Relaxed structures: CSi3

In CSi3, every Si atom was replaced by Sn or Pb. Each began in the structure of CSi3, and the atoms and the lattice relaxed within its symmetry.

CSi3 (P3m1), relaxed in PBEsol (our DFT code):
{"group": "P3m1", "cell": {"a": 3.383, "c": 17.616}, "sites": [["C", "1b", "1/3", "2/3", 0.1453], ["C", "1b", "1/3", "2/3", 0.342], ["C", "1c", "2/3", "1/3", 0.8671], ["Si", "1b", "1/3", "2/3", 0.0373], ["Si", "1b", "1/3", "2/3", 0.4503], ["Si", "1b", "1/3", "2/3", 0.704], ["Si", "1b", "1/3", "2/3", 0.837], ["Si", "1c", "2/3", "1/3", 0.1764], ["Si", "1c", "2/3", "1/3", 0.3106], ["Si", "1c", "2/3", "1/3", 0.5118], ["Si", "1c", "2/3", "1/3", 0.643], ["Si", "1c", "2/3", "1/3", 0.9753]]}

CSi3 (P3m1), relaxed in GAM (VASP):
{"group": "P3m1", "cell": {"a": 3.395, "c": 17.497}, "sites": [["C", "1b", "1/3", "2/3", 0.1446], ["C", "1b", "1/3", "2/3", 0.3435], ["C", "1c", "2/3", "1/3", 0.8667], ["Si", "1b", "1/3", "2/3", 0.0359], ["Si", "1b", "1/3", "2/3", 0.4525], ["Si", "1b", "1/3", "2/3", 0.7022], ["Si", "1b", "1/3", "2/3", 0.836], ["Si", "1c", "2/3", "1/3", 0.1762], ["Si", "1c", "2/3", "1/3", 0.3113], ["Si", "1c", "2/3", "1/3", 0.5121], ["Si", "1c", "2/3", "1/3", 0.6437], ["Si", "1c", "2/3", "1/3", 0.9756]]}

CSi3 (P3m1), relaxed in HSE06 (our DFT code):
{"group": "P3m1", "cell": {"a": 3.407, "c": 17.524}, "sites": [["C", "1b", "1/3", "2/3", 0.1448], ["C", "1b", "1/3", "2/3", 0.343], ["C", "1c", "2/3", "1/3", 0.867], ["Si", "1b", "1/3", "2/3", 0.0359], ["Si", "1b", "1/3", "2/3", 0.452], ["Si", "1b", "1/3", "2/3", 0.7024], ["Si", "1b", "1/3", "2/3", 0.8365], ["Si", "1c", "2/3", "1/3", 0.176], ["Si", "1c", "2/3", "1/3", 0.3111], ["Si", "1c", "2/3", "1/3", 0.5115], ["Si", "1c", "2/3", "1/3", 0.6437], ["Si", "1c", "2/3", "1/3", 0.9761]]}

CSi3 (P3m1), relaxed in HISS (our DFT code):
{"group": "P3m1", "cell": {"a": 3.399, "c": 17.451}, "sites": [["C", "1b", "1/3", "2/3", 0.1446], ["C", "1b", "1/3", "2/3", 0.3433], ["C", "1c", "2/3", "1/3", 0.8671], ["Si", "1b", "1/3", "2/3", 0.0356], ["Si", "1b", "1/3", "2/3", 0.4525], ["Si", "1b", "1/3", "2/3", 0.7017], ["Si", "1b", "1/3", "2/3", 0.8359], ["Si", "1c", "2/3", "1/3", 0.1762], ["Si", "1c", "2/3", "1/3", 0.3115], ["Si", "1c", "2/3", "1/3", 0.5113], ["Si", "1c", "2/3", "1/3", 0.6438], ["Si", "1c", "2/3", "1/3", 0.9763]]}

CSi3 (P3m1), relaxed in WC (SIESTA):
{"group": "P3m1", "cell": {"a": 3.407, "c": 17.695}, "sites": [["C", "1b", "1/3", "2/3", 0.1453], ["C", "1b", "1/3", "2/3", 0.3422], ["C", "1c", "2/3", "1/3", 0.8669], ["Si", "1b", "1/3", "2/3", 0.037], ["Si", "1b", "1/3", "2/3", 0.4508], ["Si", "1b", "1/3", "2/3", 0.7036], ["Si", "1b", "1/3", "2/3", 0.8367], ["Si", "1c", "2/3", "1/3", 0.1766], ["Si", "1c", "2/3", "1/3", 0.3106], ["Si", "1c", "2/3", "1/3", 0.5118], ["Si", "1c", "2/3", "1/3", 0.6431], ["Si", "1c", "2/3", "1/3", 0.9755]]}

CSn3 (P3m1), unstable to distortion according to a learned potential, relaxed in PBEsol (our DFT code):
{"group": "P3m1", "cell": {"a": 3.459, "c": 26.359}, "sites": [["C", "1b", "1/3", "2/3", 0.1606], ["C", "1b", "1/3", "2/3", 0.33], ["C", "1c", "2/3", "1/3", 0.8686], ["Sn", "1b", "1/3", "2/3", 0.0767], ["Sn", "1b", "1/3", "2/3", 0.4135], ["Sn", "1b", "1/3", "2/3", 0.7266], ["Sn", "1b", "1/3", "2/3", 0.8398], ["Sn", "1c", "2/3", "1/3", 0.1898], ["Sn", "1c", "2/3", "1/3", 0.2998], ["Sn", "1c", "2/3", "1/3", 0.5114], ["Sn", "1c", "2/3", "1/3", 0.6302], ["Sn", "1c", "2/3", "1/3", 0.9529]]}

CSn3 (P3m1), unstable to distortion according to a learned potential, relaxed in GAM (VASP):
{"group": "P3m1", "cell": {"a": 3.543, "c": 28.01}, "sites": [["C", "1b", "1/3", "2/3", 0.1705], ["C", "1b", "1/3", "2/3", 0.3321], ["C", "1c", "2/3", "1/3", 0.8602], ["Sn", "1b", "1/3", "2/3", 0.0904], ["Sn", "1b", "1/3", "2/3", 0.4123], ["Sn", "1b", "1/3", "2/3", 0.7222], ["Sn", "1b", "1/3", "2/3", 0.8344], ["Sn", "1c", "2/3", "1/3", 0.1971], ["Sn", "1c", "2/3", "1/3", 0.3045], ["Sn", "1c", "2/3", "1/3", 0.5056], ["Sn", "1c", "2/3", "1/3", 0.6298], ["Sn", "1c", "2/3", "1/3", 0.9408]]}

CSn3 (P3m1), unstable to distortion according to a learned potential, relaxed in r2SCAN (our DFT code):
{"group": "P3m1", "cell": {"a": 3.482, "c": 26.802}, "sites": [["C", "1b", "1/3", "2/3", 0.1645], ["C", "1b", "1/3", "2/3", 0.3314], ["C", "1c", "2/3", "1/3", 0.8646], ["Sn", "1b", "1/3", "2/3", 0.0818], ["Sn", "1b", "1/3", "2/3", 0.4138], ["Sn", "1b", "1/3", "2/3", 0.7247], ["Sn", "1b", "1/3", "2/3", 0.8364], ["Sn", "1c", "2/3", "1/3", 0.1932], ["Sn", "1c", "2/3", "1/3", 0.3018], ["Sn", "1c", "2/3", "1/3", 0.5108], ["Sn", "1c", "2/3", "1/3", 0.6294], ["Sn", "1c", "2/3", "1/3", 0.9476]]}

CSn3 (P3m1), unstable to distortion according to a learned potential, relaxed in HSE06 (our DFT code):
{"group": "P3m1", "cell": {"a": 3.473, "c": 26.618}, "sites": [["C", "1b", "1/3", "2/3", 0.1633], ["C", "1b", "1/3", "2/3", 0.3305], ["C", "1c", "2/3", "1/3", 0.8659], ["Sn", "1b", "1/3", "2/3", 0.0802], ["Sn", "1b", "1/3", "2/3", 0.413], ["Sn", "1b", "1/3", "2/3", 0.726], ["Sn", "1b", "1/3", "2/3", 0.8382], ["Sn", "1c", "2/3", "1/3", 0.1918], ["Sn", "1c", "2/3", "1/3", 0.3009], ["Sn", "1c", "2/3", "1/3", 0.5105], ["Sn", "1c", "2/3", "1/3", 0.6302], ["Sn", "1c", "2/3", "1/3", 0.9496]]}

CSn3 (P3m1), unstable to distortion according to a learned potential, relaxed in HISS (our DFT code):
{"group": "P3m1", "cell": {"a": 3.457, "c": 26.535}, "sites": [["C", "1b", "1/3", "2/3", 0.1643], ["C", "1b", "1/3", "2/3", 0.3305], ["C", "1c", "2/3", "1/3", 0.8648], ["Sn", "1b", "1/3", "2/3", 0.0815], ["Sn", "1b", "1/3", "2/3", 0.4127], ["Sn", "1b", "1/3", "2/3", 0.726], ["Sn", "1b", "1/3", "2/3", 0.8376], ["Sn", "1c", "2/3", "1/3", 0.1926], ["Sn", "1c", "2/3", "1/3", 0.3011], ["Sn", "1c", "2/3", "1/3", 0.51], ["Sn", "1c", "2/3", "1/3", 0.6304], ["Sn", "1c", "2/3", "1/3", 0.9484]]}

CPb3 (P3m1), unstable to distortion according to a learned potential, relaxed in PBEsol (our DFT code):
{"group": "P3m1", "cell": {"a": 3.622, "c": 27.561}, "sites": [["C", "1b", "1/3", "2/3", 0.1573], ["C", "1b", "1/3", "2/3", 0.3307], ["C", "1c", "2/3", "1/3", 0.8721], ["Pb", "1b", "1/3", "2/3", 0.0739], ["Pb", "1b", "1/3", "2/3", 0.4137], ["Pb", "1b", "1/3", "2/3", 0.7255], ["Pb", "1b", "1/3", "2/3", 0.8419], ["Pb", "1c", "2/3", "1/3", 0.1873], ["Pb", "1c", "2/3", "1/3", 0.2997], ["Pb", "1c", "2/3", "1/3", 0.5116], ["Pb", "1c", "2/3", "1/3", 0.6313], ["Pb", "1c", "2/3", "1/3", 0.9551]]}

CPb3 (P3m1), unstable to distortion according to a learned potential, relaxed in GAM (VASP):
{"group": "P3m1", "cell": {"a": 3.775, "c": 28.862}, "sites": [["C", "1b", "1/3", "2/3", 0.1537], ["C", "1b", "1/3", "2/3", 0.3267], ["C", "1c", "2/3", "1/3", 0.8801], ["Pb", "1b", "1/3", "2/3", 0.072], ["Pb", "1b", "1/3", "2/3", 0.4085], ["Pb", "1b", "1/3", "2/3", 0.727], ["Pb", "1b", "1/3", "2/3", 0.8517], ["Pb", "1c", "2/3", "1/3", 0.1818], ["Pb", "1c", "2/3", "1/3", 0.2978], ["Pb", "1c", "2/3", "1/3", 0.5067], ["Pb", "1c", "2/3", "1/3", 0.6332], ["Pb", "1c", "2/3", "1/3", 0.9608]]}

CPb3 (P3m1), unstable to distortion according to a learned potential, relaxed in r2SCAN (our DFT code):
{"group": "P3m1", "cell": {"a": 3.651, "c": 28.02}, "sites": [["C", "1b", "1/3", "2/3", 0.1597], ["C", "1b", "1/3", "2/3", 0.3314], ["C", "1c", "2/3", "1/3", 0.8697], ["Pb", "1b", "1/3", "2/3", 0.0776], ["Pb", "1b", "1/3", "2/3", 0.4134], ["Pb", "1b", "1/3", "2/3", 0.7241], ["Pb", "1b", "1/3", "2/3", 0.8398], ["Pb", "1c", "2/3", "1/3", 0.1893], ["Pb", "1c", "2/3", "1/3", 0.3007], ["Pb", "1c", "2/3", "1/3", 0.5114], ["Pb", "1c", "2/3", "1/3", 0.6313], ["Pb", "1c", "2/3", "1/3", 0.9515]]}

CPb3 (P3m1), unstable to distortion according to a learned potential, relaxed in HSE06 (our DFT code):
{"group": "P3m1", "cell": {"a": 3.635, "c": 27.898}, "sites": [["C", "1b", "1/3", "2/3", 0.1606], ["C", "1b", "1/3", "2/3", 0.3306], ["C", "1c", "2/3", "1/3", 0.8694], ["Pb", "1b", "1/3", "2/3", 0.0782], ["Pb", "1b", "1/3", "2/3", 0.4126], ["Pb", "1b", "1/3", "2/3", 0.7249], ["Pb", "1b", "1/3", "2/3", 0.8403], ["Pb", "1c", "2/3", "1/3", 0.1895], ["Pb", "1c", "2/3", "1/3", 0.3004], ["Pb", "1c", "2/3", "1/3", 0.5106], ["Pb", "1c", "2/3", "1/3", 0.6313], ["Pb", "1c", "2/3", "1/3", 0.9516]]}

CPb3 (P3m1), unstable to distortion according to a learned potential, relaxed in HISS (our DFT code):
{"group": "P3m1", "cell": {"a": 3.607, "c": 27.769}, "sites": [["C", "1b", "1/3", "2/3", 0.1618], ["C", "1b", "1/3", "2/3", 0.33], ["C", "1c", "2/3", "1/3", 0.8685], ["Pb", "1b", "1/3", "2/3", 0.0794], ["Pb", "1b", "1/3", "2/3", 0.4119], ["Pb", "1b", "1/3", "2/3", 0.7256], ["Pb", "1b", "1/3", "2/3", 0.8398], ["Pb", "1c", "2/3", "1/3", 0.1904], ["Pb", "1c", "2/3", "1/3", 0.3001], ["Pb", "1c", "2/3", "1/3", 0.5102], ["Pb", "1c", "2/3", "1/3", 0.6314], ["Pb", "1c", "2/3", "1/3", 0.9508]]}

CPb3 (P3m1), unstable to distortion according to a learned potential, relaxed in WC (SIESTA):
{"group": "P3m1", "cell": {"a": 3.662, "c": 27.677}, "sites": [["C", "1b", "1/3", "2/3", 0.1567], ["C", "1b", "1/3", "2/3", 0.3305], ["C", "1c", "2/3", "1/3", 0.8722], ["Pb", "1b", "1/3", "2/3", 0.0722], ["Pb", "1b", "1/3", "2/3", 0.4146], ["Pb", "1b", "1/3", "2/3", 0.7256], ["Pb", "1b", "1/3", "2/3", 0.8416], ["Pb", "1c", "2/3", "1/3", 0.1871], ["Pb", "1c", "2/3", "1/3", 0.2992], ["Pb", "1c", "2/3", "1/3", 0.5125], ["Pb", "1c", "2/3", "1/3", 0.6315], ["Pb", "1c", "2/3", "1/3", 0.9563]]}
